Relaxed structures: Au8InSn2

In Au8InSn2, every Au atom was replaced by Cu, Pd or Ag. Each began in the structure of Au8InSn2, and the atoms and the lattice relaxed within its symmetry.

Au8InSn2 (C2/m), relaxed in PBEsol (our DFT code):
{"group": "C2/m", "cell": {"a": 15.09, "b": 4.137, "c": 6.811, "beta": 106.16}, "sites": [["Au", "4i", 0.0398, 0.5, 0.7325], ["Au", "4i", 0.0875, 0, 0.4487], ["Au", "4i", 0.138, 0.5, 0.1806], ["Au", "4i", 0.1786, 0, 0.907], ["In", "2a", 0, 0, 0], ["Sn", "4i", 0.2186, 0.5, 0.6505]]}

Au8InSn2 (C2/m), relaxed in TM (VASP):
{"group": "C2/m", "cell": {"a": 15.508, "b": 4.075, "c": 6.7, "beta": 105.94}, "sites": [["Au", "4i", 0.0428, 0.5, 0.7324], ["Au", "4i", 0.0863, 0, 0.4495], ["Au", "4i", 0.1371, 0.5, 0.1852], ["Au", "4i", 0.1794, 0, 0.9131], ["In", "2a", 0, 0, 0], ["Sn", "4i", 0.2179, 0.5, 0.6467]]}

Au8InSn2 (C2/m), relaxed in r2SCAN (our DFT code):
{"group": "C2/m", "cell": {"a": 15.267, "b": 4.162, "c": 6.95, "beta": 107.4}, "sites": [["Au", "4i", 0.0408, 0.5, 0.75], ["Au", "4i", 0.0833, 0, 0.4445], ["Au", "4i", 0.1432, 0.5, 0.1926], ["Au", "4i", 0.179, 0, 0.9093], ["In", "2a", 0, 0, 0], ["Sn", "4i", 0.213, 0.5, 0.6469]]}

Au8InSn2 (C2/m), relaxed in HSE03 (our DFT code):
{"group": "C2/m", "cell": {"a": 15.238, "b": 4.166, "c": 6.924, "beta": 106.45}, "sites": [["Au", "4i", 0.0405, 0.5, 0.7363], ["Au", "4i", 0.087, 0, 0.4495], ["Au", "4i", 0.1385, 0.5, 0.183], ["Au", "4i", 0.1791, 0, 0.9073], ["In", "2a", 0, 0, 0], ["Sn", "4i", 0.2186, 0.5, 0.6506]]}

Au8InSn2 (C2/m), relaxed in HSE06 (our DFT code):
{"group": "C2/m", "cell": {"a": 15.261, "b": 4.153, "c": 6.912, "beta": 106.54}, "sites": [["Au", "4i", 0.0411, 0.5, 0.7378], ["Au", "4i", 0.0866, 0, 0.4495], ["Au", "4i", 0.1387, 0.5, 0.1847], ["Au", "4i", 0.1793, 0, 0.908], ["In", "2a", 0, 0, 0], ["Sn", "4i", 0.2184, 0.5, 0.65]]}

Au8InSn2 (C2/m), relaxed in LDA (SIESTA):
{"group": "C2/m", "cell": {"a": 14.971, "b": 4.146, "c": 6.722, "beta": 105.96}, "sites": [["Au", "4i", 0.0392, 0.5, 0.7273], ["Au", "4i", 0.0887, 0, 0.4504], ["Au", "4i", 0.137, 0.5, 0.1761], ["Au", "4i", 0.1782, 0, 0.9058], ["In", "2a", 0, 0, 0], ["Sn", "4i", 0.2207, 0.5, 0.6515]]}

Cu8InSn2 (C2/m), relaxed in r2SCAN (our DFT code):
{"group": "C2/m", "cell": {"a": 14.666, "b": 3.707, "c": 6.125, "beta": 107.21}, "sites": [["Cu", "4i", 0.0412, 0.5, 0.721], ["Cu", "4i", 0.08, 0, 0.4639], ["Cu", "4i", 0.1361, 0.5, 0.1969], ["Cu", "4i", 0.1709, 0, 0.9215], ["In", "2a", 0, 0, 0], ["Sn", "4i", 0.2165, 0.5, 0.6593]]}

Cu8InSn2 (C2/m), relaxed in HSE03 (our DFT code):
{"group": "C2/m", "cell": {"a": 14.765, "b": 3.711, "c": 6.233, "beta": 106.01}, "sites": [["Cu", "4i", 0.0423, 0.5, 0.7204], ["Cu", "4i", 0.0813, 0, 0.4604], ["Cu", "4i", 0.136, 0.5, 0.1998], ["Cu", "4i", 0.1733, 0, 0.9259], ["In", "2a", 0, 0, 0], ["Sn", "4i", 0.2179, 0.5, 0.6586]]}

Cu8InSn2 (C2/m), relaxed in HSE06 (our DFT code):
{"group": "C2/m", "cell": {"a": 14.705, "b": 3.707, "c": 6.228, "beta": 105.68}, "sites": [["Cu", "4i", 0.0425, 0.5, 0.7202], ["Cu", "4i", 0.0816, 0, 0.4597], ["Cu", "4i", 0.1361, 0.5, 0.2002], ["Cu", "4i", 0.174, 0, 0.9268], ["In", "2a", 0, 0, 0], ["Sn", "4i", 0.2183, 0.5, 0.6587]]}

Pd8InSn2 (C2/m), relaxed in r2SCAN (our DFT code):
{"group": "C2/m", "cell": {"a": 14.463, "b": 4.113, "c": 6.396, "beta": 108.52}, "sites": [["In", "2a", 0, 0, 0], ["Pd", "4i", 0.0353, 0.5, 0.7355], ["Pd", "4i", 0.0926, 0, 0.4607], ["Pd", "4i", 0.1538, 0.5, 0.2198], ["Pd", "4i", 0.1746, 0, 0.9225], ["Sn", "4i", 0.2089, 0.5, 0.6661]]}

Pd8InSn2 (C2/m), relaxed in HSE03 (our DFT code):
{"group": "C2/m", "cell": {"a": 14.392, "b": 4.139, "c": 6.423, "beta": 109.15}, "sites": [["In", "2a", 0, 0, 0], ["Pd", "4i", 0.0347, 0.5, 0.7359], ["Pd", "4i", 0.095, 0, 0.4602], ["Pd", "4i", 0.1555, 0.5, 0.2211], ["Pd", "4i", 0.1746, 0, 0.923], ["Sn", "4i", 0.2079, 0.5, 0.6665]]}

Pd8InSn2 (C2/m), relaxed in HSE06 (our DFT code):
{"group": "C2/m", "cell": {"a": 14.372, "b": 4.138, "c": 6.42, "beta": 109.21}, "sites": [["In", "2a", 0, 0, 0], ["Pd", "4i", 0.0347, 0.5, 0.736], ["Pd", "4i", 0.0952, 0, 0.4601], ["Pd", "4i", 0.1557, 0.5, 0.2213], ["Pd", "4i", 0.1745, 0, 0.9231], ["Sn", "4i", 0.2078, 0.5, 0.6666]]}

Ag8InSn2 (C2/m), relaxed in TM (VASP):
{"group": "C2/m", "cell": {"a": 15.319, "b": 4.074, "c": 6.693, "beta": 105.48}, "sites": [["Ag", "4i", 0.0443, 0.5, 0.7288], ["Ag", "4i", 0.0865, 0, 0.4533], ["Ag", "4i", 0.1355, 0.5, 0.1844], ["Ag", "4i", 0.1799, 0, 0.9149], ["In", "2a", 0, 0, 0], ["Sn", "4i", 0.2226, 0.5, 0.6467]]}

Ag8InSn2 (C2/m), relaxed in r2SCAN (our DFT code):
{"group": "C2/m", "cell": {"a": 15.689, "b": 4.093, "c": 6.762, "beta": 105.77}, "sites": [["Ag", "4i", 0.0444, 0.5, 0.7297], ["Ag", "4i", 0.0849, 0, 0.454], ["Ag", "4i", 0.1347, 0.5, 0.187], ["Ag", "4i", 0.1787, 0, 0.918], ["In", "2a", 0, 0, 0], ["Sn", "4i", 0.2215, 0.5, 0.648]]}

Ag8InSn2 (C2/m), relaxed in HSE03 (our DFT code):
{"group": "C2/m", "cell": {"a": 15.741, "b": 4.117, "c": 6.825, "beta": 105.69}, "sites": [["Ag", "4i", 0.0447, 0.5, 0.7302], ["Ag", "4i", 0.0858, 0, 0.454], ["Ag", "4i", 0.1355, 0.5, 0.188], ["Ag", "4i", 0.1792, 0, 0.9178], ["In", "2a", 0, 0, 0], ["Sn", "4i", 0.2219, 0.5, 0.6477]]}

Ag8InSn2 (C2/m), relaxed in HSE06 (our DFT code):
{"group": "C2/m", "cell": {"a": 15.742, "b": 4.108, "c": 6.808, "beta": 105.59}, "sites": [["Ag", "4i", 0.0449, 0.5, 0.7306], ["Ag", "4i", 0.0858, 0, 0.4541], ["Ag", "4i", 0.1355, 0.5, 0.189], ["Ag", "4i", 0.1792, 0, 0.9186], ["In", "2a", 0, 0, 0], ["Sn", "4i", 0.2219, 0.5, 0.6475]]}

Ag8InSn2 (C2/m), relaxed in LDA (SIESTA):
{"group": "C2/m", "cell": {"a": 15.166, "b": 4.046, "c": 6.646, "beta": 105.83}, "sites": [["Ag", "4i", 0.0425, 0.5, 0.7275], ["Ag", "4i", 0.0857, 0, 0.4535], ["Ag", "4i", 0.1357, 0.5, 0.1816], ["Ag", "4i", 0.1791, 0, 0.9138], ["In", "2a", 0, 0, 0], ["Sn", "4i", 0.2214, 0.5, 0.649]]}

Pd8InSn2 (C2/m), held on the lattice of Au8InSn2, relaxed in PBEsol (our DFT code):
{"group": "C2/m", "cell": {"a": 15.093, "b": 4.136, "c": 6.813, "beta": 106.21}, "sites": [["In", "2a", 0, 0, 0], ["Pd", "4i", 0.0295, 0.5, 0.7302], ["Pd", "4i", 0.0917, 0, 0.4802], ["Pd", "4i", 0.1633, 0.5, 0.2551], ["Pd", "4i", 0.1741, 0, 0.9339], ["Sn", "4i", 0.2042, 0.5, 0.6818]]}

Pd8InSn2 (C2/m), held on the lattice of Au8InSn2, relaxed in r2SCAN (our DFT code):
{"group": "C2/m", "cell": {"a": 15.275, "b": 4.161, "c": 6.951, "beta": 107.45}, "sites": [["In", "2a", 0, 0, 0], ["Pd", "4i", 0.0282, 0.5, 0.7376], ["Pd", "4i", 0.0918, 0, 0.4838], ["Pd", "4i", 0.1696, 0.5, 0.2692], ["Pd", "4i", 0.1735, 0, 0.9368], ["Sn", "4i", 0.2003, 0.5, 0.6863]]}

Pd8InSn2 (C2/m), held on the lattice of Au8InSn2, relaxed in HSE03 (our DFT code):
{"group": "C2/m", "cell": {"a": 15.243, "b": 4.164, "c": 6.925, "beta": 106.45}, "sites": [["In", "2a", 0, 0, 0], ["Pd", "4i", 0.0277, 0.5, 0.7393], ["Pd", "4i", 0.0942, 0, 0.4868], ["Pd", "4i", 0.173, 0.5, 0.2729], ["Pd", "4i", 0.1746, 0, 0.9397], ["Sn", "4i", 0.1992, 0.5, 0.6874]]}

Pd8InSn2 (C2/m), held on the lattice of Au8InSn2, relaxed in HSE06 (our DFT code):
{"group": "C2/m", "cell": {"a": 15.255, "b": 4.152, "c": 6.915, "beta": 106.52}, "sites": [["In", "2a", 0, 0, 0], ["Pd", "4i", 0.028, 0.5, 0.7404], ["Pd", "4i", 0.0941, 0, 0.4863], ["Pd", "4i", 0.173, 0.5, 0.2725], ["Pd", "4i", 0.1746, 0, 0.9397], ["Sn", "4i", 0.199, 0.5, 0.6873]]}
